Relaxed structures: YSi

A uniaxial stress strained YSi along [010]. Positive strain is tensile. The atoms and the rest of the lattice relaxed, so that the only stress is the imposed one.

YSi (Cmcm), relaxed in WC (GPAW):
{"group": "Cmcm", "cell": {"a": 4.236, "b": 10.46, "c": 3.807}, "sites": [["Si", "4c", 0, 0.4235, 0.75], ["Y", "4c", 0, 0.1405, 0.75]]}

YSi (Cmcm), relaxed in optPBE-vdW (VASP):
{"group": "Cmcm", "cell": {"a": 4.293, "b": 10.581, "c": 3.851}, "sites": [["Si", "4c", 0, 0.4228, 0.75], ["Y", "4c", 0, 0.1406, 0.75]]}

YSi (Cmcm), -1.5% uniaxial strain along [010], relaxed in r2SCAN (our DFT code):
{"group": "Cmcm", "cell": {"a": 4.301, "b": 10.406, "c": 3.841}, "sites": [["Si", "4c", 0, 0.424, 0.75], ["Y", "4c", 0, 0.1403, 0.75]]}

YSi (Cmcm), -1.5% uniaxial strain along [010], relaxed in PBEsol (our DFT code):
{"group": "Cmcm", "cell": {"a": 4.251, "b": 10.301, "c": 3.807}, "sites": [["Si", "4c", 0, 0.4234, 0.75], ["Y", "4c", 0, 0.1402, 0.75]]}

YSi (Cmcm), -1.5% uniaxial strain along [010], relaxed in WC (GPAW):
{"group": "Cmcm", "cell": {"a": 4.251, "b": 10.303, "c": 3.81}, "sites": [["Si", "4c", 0, 0.4231, 0.75], ["Y", "4c", 0, 0.1402, 0.75]]}

YSi (Cmcm), -1.5% uniaxial strain along [010], relaxed in optPBE-vdW (VASP):
{"group": "Cmcm", "cell": {"a": 4.308, "b": 10.422, "c": 3.854}, "sites": [["Si", "4c", 0, 0.4225, 0.75], ["Y", "4c", 0, 0.1403, 0.75]]}

YSi (Cmcm), -1.5% uniaxial strain along [010], relaxed in HSE06 (our DFT code):
{"group": "Cmcm", "cell": {"a": 4.296, "b": 10.387, "c": 3.821}, "sites": [["Si", "4c", 0, 0.4237, 0.75], ["Y", "4c", 0, 0.1402, 0.75]]}

YSi (Cmcm), -3% uniaxial strain along [010], relaxed in r2SCAN (our DFT code):
{"group": "Cmcm", "cell": {"a": 4.318, "b": 10.247, "c": 3.844}, "sites": [["Si", "4c", 0, 0.4237, 0.75], ["Y", "4c", 0, 0.1399, 0.75]]}

YSi (Cmcm), -3% uniaxial strain along [010], relaxed in PBEsol (our DFT code):
{"group": "Cmcm", "cell": {"a": 4.267, "b": 10.144, "c": 3.811}, "sites": [["Si", "4c", 0, 0.4231, 0.75], ["Y", "4c", 0, 0.1398, 0.75]]}

YSi (Cmcm), -3% uniaxial strain along [010], relaxed in WC (GPAW):
{"group": "Cmcm", "cell": {"a": 4.267, "b": 10.146, "c": 3.814}, "sites": [["Si", "4c", 0, 0.4228, 0.75], ["Y", "4c", 0, 0.1398, 0.75]]}

YSi (Cmcm), -3% uniaxial strain along [010], relaxed in optPBE-vdW (VASP):
{"group": "Cmcm", "cell": {"a": 4.324, "b": 10.264, "c": 3.857}, "sites": [["Si", "4c", 0, 0.4223, 0.75], ["Y", "4c", 0, 0.1399, 0.75]]}

YSi (Cmcm), -3% uniaxial strain along [010], relaxed in HSE06 (our DFT code):
{"group": "Cmcm", "cell": {"a": 4.312, "b": 10.229, "c": 3.824}, "sites": [["Si", "4c", 0, 0.4233, 0.75], ["Y", "4c", 0, 0.1398, 0.75]]}

YSi (Cmcm), -4.5% uniaxial strain along [010], relaxed in r2SCAN (our DFT code):
{"group": "Cmcm", "cell": {"a": 4.337, "b": 10.089, "c": 3.848}, "sites": [["Si", "4c", 0, 0.4234, 0.75], ["Y", "4c", 0, 0.1394, 0.75]]}

YSi (Cmcm), -4.5% uniaxial strain along [010], relaxed in PBEsol (our DFT code):
{"group": "Cmcm", "cell": {"a": 4.285, "b": 9.987, "c": 3.815}, "sites": [["Si", "4c", 0, 0.4229, 0.75], ["Y", "4c", 0, 0.1393, 0.75]]}

YSi (Cmcm), -4.5% uniaxial strain along [010], relaxed in WC (GPAW):
{"group": "Cmcm", "cell": {"a": 4.286, "b": 9.989, "c": 3.819}, "sites": [["Si", "4c", 0, 0.4226, 0.75], ["Y", "4c", 0, 0.1392, 0.75]]}

YSi (Cmcm), -4.5% uniaxial strain along [010], relaxed in optPBE-vdW (VASP):
{"group": "Cmcm", "cell": {"a": 4.343, "b": 10.105, "c": 3.861}, "sites": [["Si", "4c", 0, 0.4221, 0.75], ["Y", "4c", 0, 0.1393, 0.75]]}

YSi (Cmcm), -4.5% uniaxial strain along [010], relaxed in HSE06 (our DFT code):
{"group": "Cmcm", "cell": {"a": 4.329, "b": 10.071, "c": 3.828}, "sites": [["Si", "4c", 0, 0.4231, 0.75], ["Y", "4c", 0, 0.1394, 0.75]]}

YSi (Cmcm), -4.5% uniaxial strain along [010], relaxed in LDA (SIESTA):
{"group": "Cmcm", "cell": {"a": 4.251, "b": 9.908, "c": 3.788}, "sites": [["Si", "4c", 0, 0.4223, 0.75], ["Y", "4c", 0, 0.1393, 0.75]]}

YSi (Cmcm), -4.5% uniaxial strain along [010], other dimensions held, relaxed in r2SCAN (our DFT code):
{"group": "Cmcm", "cell": {"a": 4.287, "b": 10.089, "c": 3.838}, "sites": [["Si", "4c", 0, 0.4236, 0.75], ["Y", "4c", 0, 0.1398, 0.75]]}

YSi (Cmcm), -4.5% uniaxial strain along [010], other dimensions held, relaxed in PBEsol (our DFT code):
{"group": "Cmcm", "cell": {"a": 4.236, "b": 9.987, "c": 3.804}, "sites": [["Si", "4c", 0, 0.423, 0.75], ["Y", "4c", 0, 0.1396, 0.75]]}

YSi (Cmcm), -4.5% uniaxial strain along [010], other dimensions held, relaxed in WC (GPAW):
{"group": "Cmcm", "cell": {"a": 4.236, "b": 9.989, "c": 3.807}, "sites": [["Si", "4c", 0, 0.4227, 0.75], ["Y", "4c", 0, 0.1396, 0.75]]}

YSi (Cmcm), -4.5% uniaxial strain along [010], other dimensions held, relaxed in optPBE-vdW (VASP):
{"group": "Cmcm", "cell": {"a": 4.293, "b": 10.105, "c": 3.851}, "sites": [["Si", "4c", 0, 0.4223, 0.75], ["Y", "4c", 0, 0.1397, 0.75]]}

YSi (Cmcm), -4.5% uniaxial strain along [010], other dimensions held, relaxed in HSE06 (our DFT code):
{"group": "Cmcm", "cell": {"a": 4.278, "b": 10.071, "c": 3.819}, "sites": [["Si", "4c", 0, 0.4232, 0.75], ["Y", "4c", 0, 0.1397, 0.75]]}
